Crystal record: V2CB (P4/mmm)

This crystal was modelled from V2CN (P4/mmm; itself made from VN by substitution) by replacing N by B.

Structure relaxed by PBE in the program VASP.

Computing times, on virtual CPUs of a shared server
Method | k-points | One run
PBE (VASP) | 13×13×9 | 53 s on 1 CPU
One run is the wall time to compute the 4-atom cell from scratch, at fixed geometry with those k-points, plus any analysis of its bands, orbitals and charges, which differs between methods.

The density of states is a broadened average over interpolated bands, and can be 20% or more from the value at the Fermi level itself. The formation energy's elemental references include diamond-cubic C. The Fermi velocity is from interpolated bands, which at times puts it 10 to 20% too low.

The crystal is tetragonal, P4/mmm (No. 123), with a = 2.984 Å, c = 4.203 Å. Its sites are C 1c (1/2, 1/2, 0); B 1b (0, 0, 1/2); V 1a (0, 0, 0), 1d (1/2, 1/2, 1/2).

Method | Formation energy (eV/atom) | Volume per atom (Å³) | Density of states at E_F (states/eV per atom) | Mean Fermi velocity (10⁵ m/s)
PBE | −0.458 | 9.35 | 0.46 | 3.7

It has no band gap in PBE, and the states at the Fermi level are mainly V d.